Relaxed structures: GeSi11

One point defect at a time was put into GeSi11: Ge vacancy; H interstitial. The perfect cell has 48 atoms. Its lattice was held, and the atoms relaxed.

A neutral Ge vacancy in GeSi11 (P3m1), 48-atom cell, relaxed in LDA (GPAW):
{"group": "P3m1", "cell": {"a": 7.636, "c": 18.938}, "sites": [["Ge", "3d", 0.0052, 0.5026, 0.5194], ["Si", "1a", 0, 0, 0.1875], ["Si", "1a", 0, 0, 0.3122], ["Si", "1a", 0, 0, 0.626], ["Si", "1a", 0, 0, 0.8544], ["Si", "1a", 0, 0, 0.9793], ["Si", "1c", "2/3", "1/3", 0.0203], ["Si", "1c", "2/3", "1/3", 0.1473], ["Si", "1c", "2/3", "1/3", 0.3553], ["Si", "1c", "2/3", "1/3", 0.4793], ["Si", "1c", "2/3", "1/3", 0.6875], ["Si", "1c", "2/3", "1/3", 0.8117], ["Si", "3d", 0.0005, 0.5003, 0.1904], ["Si", "3d", 0.0008, 0.5004, 0.9774], ["Si", "3d", 0.0019, 0.5009, 0.8513], ["Si", "3d", 0.0027, 0.5014, 0.3168], ["Si", "3d", 0.1468, 0.2935, 0.4868], ["Si", "3d", 0.1624, 0.3249, 0.6819], ["Si", "3d", 0.1637, 0.3275, 0.36], ["Si", "3d", 0.1642, 0.3285, 0.8085], ["Si", "3d", 0.1673, 0.3346, 0.021], ["Si", "3d", 0.1675, 0.335, 0.1465], ["Si", "3d", 0.5004, 0.0007, 0.6458]]}

A neutral H interstitial in GeSi11 (P3m1), 48-atom cell, spin-polarized, relaxed in LDA (GPAW):
49
Lattice="3.8179 -6.6128 0 -7.6358 0 0 0 0 -18.9384" pbc="T T T"
Si -3.831 -4.408 -18.56
Si -0.004 -4.396 -18.538
Si -5.727 -1.094 -18.546
Si -1.907 -1.099 -18.538
Si -3.83 -4.407 -16.215
Si 0.005 -4.379 -16.183
Si -5.72 -1.09 -16.195
Si -1.889 -1.1 -16.183
Si -1.914 -5.487 -15.424
Si 1.903 -5.505 -15.397
Si -3.807 -2.208 -15.424
Si 0.024 -2.182 -15.349
Si -1.903 -5.403 -13.086
Si -3.729 -2.24 -13.086
Si 1.877 -5.521 -13.044
Si 0.197 -2.082 -12.998
Si -3.845 -4.416 -12.271
Si 0.018 -4.311 -12.289
Si -1.822 -1.123 -12.289
Si -5.366 -0.885 -12.113
H -4.097 -0.153 -11.381
Ge -0.057 -4.476 -9.907
Ge -3.848 -4.418 -9.878
Ge -2.003 -1.106 -9.907
Ge -5.871 -1.177 -9.81
Si -1.962 -5.562 -9.026
Si 1.875 -5.522 -9.039
Si -0.143 -2.279 -9.01
Si -3.896 -2.212 -9.026
Si -1.945 -5.519 -6.683
Si 1.875 -5.522 -6.69
Si -3.851 -2.219 -6.683
Si -0.049 -2.224 -6.673
Si -3.854 -4.421 -5.888
Si -0.034 -4.425 -5.886
Si -5.765 -1.116 -5.9
Si -1.947 -1.111 -5.886
Si -3.842 -4.414 -3.536
Si -0.023 -4.416 -3.537
Si -5.75 -1.107 -3.545
Si -1.934 -1.106 -3.537
Si -0.021 -2.208 -2.751
Si -1.929 -5.516 -2.747
Si 1.887 -5.515 -2.746
Si -3.839 -2.207 -2.747
Si -1.912 -5.503 -0.396
Si 1.896 -5.51 -0.399
Si -3.82 -2.199 -0.396
Si -0.001 -2.197 -0.401
